Crystal record: Ti2IrSi5 (C222)

Ti2IrSi5 was derived from Ti2IrAl5 (C222; itself made from TiAl3 by substitution) by replacing Al by Si.

How was it computed?
The geometry is from r2SCAN (our DFT code, 500 eV cutoff) under symmetry constraints. Values from PBEsol (our DFT code) follow a separate relaxation.

Computing times, on virtual CPUs of a shared AMD EPYC server
Method | k-points | One run
r2SCAN (our DFT code) | 9×9×7 | 62 s on 1 CPU
PBEsol (our DFT code) | 9×9×7 | 41 s on 1 CPU
rSCAN (VASP) | 9×9×7 | not given
TM (VASP) | 9×9×7 | not given
HSE06 (our DFT code) | 7×7×6 | 70 s on 4 CPUs
HISS+SOC (our DFT code) | 7×7×6 | 3.4 min on 12 CPUs
PBEsol+DMFT (w2dynamics) | 8×8×6 | not given
One run is the wall time to compute the 8-atom cell from scratch, at fixed geometry with those k-points, plus any analysis of its bands, orbitals and charges, which differs between methods. DMFT's k-points and times are for primitive cells, which can have fewer atoms, and one run covers its bands and all the iterations of its loop.

The resistivity is only the part that phonons cause in a perfect, ordered crystal, by the Boltzmann equation with harmonic phonons and no thermal expansion. In tests, half of 74 compounds measured 1.1 to 2 times r2SCAN's value, or 1.2 to 2.1 times PBEsol's, in part from their defects. A quarter measured more, carbides often several times as much, and a few about a third less than was computed. Spin-orbit coupling is left out, and can matter with Ir: in tests with Ta, W, Re, Ir and Pt, leaving it out put the resistivity 4 to 36% low. With a mean free path under about 3 nm a real metal's resistivity begins to saturate. That is left out, and may be why PBEsol puts titanium's and vanadium's about 25% high. Vanadium's is 60% high in r2SCAN, which makes its coupling too strong. The mean over directions is the inverse of the mean conductivity, and is near a polycrystal's value.

Where are the atoms?
The crystal is orthorhombic (C222). Its primitive cell in extended XYZ format, in Å:
8
Lattice="2.4733 -4.0565 0 2.4733 4.0565 0 0 0 5.4406" pbc="T T T"
Si 1.237 -2.028 3.808
Si 0 0 0
Si 2.473 0 0
Si 1.237 2.028 1.633
Si 0 0 2.72
Ti 1.237 2.028 4.429
Ti 1.237 -2.028 1.011
Ir 2.473 0 2.72

What does the calculation predict?
Property | Method and value
Formation energy (eV/atom) | r2SCAN gives −0.472, PBEsol gives −0.599
Volume per atom (Å³) | r2SCAN gives 13.65, PBEsol gives 13.49
Resistivity from phonons at 300 K (mean over directions), in μΩ cm | r2SCAN gives 98.7, PBEsol gives 95.1
Bulk modulus (GPa) | PBEsol gives 171

It has no band gap in r2SCAN, and the states at the Fermi level are mainly Ti d and Si p. It has none in HSE06 or HISS+SOC either. Dynamical mean-field theory (PBEsol+DMFT in w2dynamics; U = 3.7 eV and J = 0.57 eV on Ti d) describes the paramagnet at 600 K. Such results depend on U and J. The paramagnet is a Fermi liquid. It has a mass enhancement of 1.1 and no large unscreened d moment.

What is known of its stability?
At 0 K, r2SCAN finds no imaginary vibration in a supercell of 144 atoms.